Relaxed structures: Y4InAlN6

One point defect at a time was put into Y4InAlN6: N vacancy (site 4 of 6); Y vacancy (site 1 of 4); In-on-Y antisite (site 4 of 4). The perfect cell has 36 atoms. Its lattice was held, and the atoms relaxed.

Y4InAlN6 (P3m1), relaxed in PBEsol (VASP):
{"group": "P3m1", "cell": {"a": 3.353, "c": 16.029}, "sites": [["Al", "1c", "2/3", "1/3", 0.6636], ["In", "1b", "1/3", "2/3", 0.3404], ["N", "1a", 0, 0, 0.2574], ["N", "1a", 0, 0, 0.7324], ["N", "1b", "1/3", "2/3", 0.0845], ["N", "1b", "1/3", "2/3", 0.5947], ["N", "1c", "2/3", "1/3", 0.4238], ["N", "1c", "2/3", "1/3", 0.9075], ["Y", "1a", 0, 0, 0.508], ["Y", "1a", 0, 0, 0.9958], ["Y", "1b", "1/3", "2/3", 0.8185], ["Y", "1c", "2/3", "1/3", 0.1733]]}

A neutral N vacancy (site 4 of 6) in Y4InAlN6 (P3m1), 36-atom cell, spin-polarized, relaxed in PBEsol (VASP):
{"group": "P31m", "cell": {"a": 5.807, "c": 16.029}, "sites": [["Al", "3c", 0, 0.6335, 0.6667], ["In", "1a", 0, 0, 0.3388], ["In", "2b", "1/3", "2/3", 0.3377], ["N", "1a", 0, 0, 0.0854], ["N", "2b", "1/3", "2/3", 0.0856], ["N", "2b", "1/3", "2/3", 0.5939], ["N", "3c", 0, 0.3331, 0.729], ["N", "3c", 0, 0.3333, 0.2595], ["N", "3c", 0, 0.6671, 0.9064], ["N", "3c", 0, 0.6674, 0.4258], ["Y", "1a", 0, 0, 0.818], ["Y", "2b", "1/3", "2/3", 0.8239], ["Y", "3c", 0, 0.3327, 0.9964], ["Y", "3c", 0, 0.3416, 0.5053], ["Y", "3c", 0, 0.6667, 0.1712]]}

A neutral Y vacancy (site 1 of 4) in Y4InAlN6 (P3m1), 36-atom cell, spin-polarized, relaxed in PBEsol (VASP):
{"group": "P31m", "cell": {"a": 5.807, "c": 16.029}, "sites": [["Al", "3c", 0, 0.3471, 0.6652], ["In", "3c", 0, 0.6649, 0.3402], ["N", "1a", 0, 0, 0.2582], ["N", "1a", 0, 0, 0.7294], ["N", "2b", "1/3", "2/3", 0.2596], ["N", "2b", "1/3", "2/3", 0.7287], ["N", "3c", 0, 0.3312, 0.4247], ["N", "3c", 0, 0.3597, 0.9005], ["N", "3c", 0, 0.6401, 0.0897], ["N", "3c", 0, 0.663, 0.5942], ["Y", "1a", 0, 0, 0.5117], ["Y", "2b", "1/3", "2/3", 0.5075], ["Y", "2b", "1/3", "2/3", 0.9957], ["Y", "3c", 0, 0.3276, 0.1698], ["Y", "3c", 0, 0.6747, 0.823]]}

A neutral In-on-Y antisite (site 4 of 4) in Y4InAlN6 (P3m1), 36-atom cell, relaxed in PBEsol (VASP):
{"group": "P31m", "cell": {"a": 5.807, "c": 16.029}, "sites": [["Al", "3c", 0, 0.6946, 0.6643], ["In", "1a", 0, 0, 0.3405], ["In", "1a", 0, 0, 0.8289], ["In", "2b", "1/3", "2/3", 0.3398], ["N", "1a", 0, 0, 0.0829], ["N", "1a", 0, 0, 0.5944], ["N", "2b", "1/3", "2/3", 0.0841], ["N", "2b", "1/3", "2/3", 0.5951], ["N", "3c", 0, 0.3158, 0.733], ["N", "3c", 0, 0.3333, 0.257], ["N", "3c", 0, 0.6577, 0.9082], ["N", "3c", 0, 0.6675, 0.4237], ["Y", "2b", "1/3", "2/3", 0.8155], ["Y", "3c", 0, 0.3341, 0.9947], ["Y", "3c", 0, 0.3378, 0.508], ["Y", "3c", 0, 0.6666, 0.1726]]}
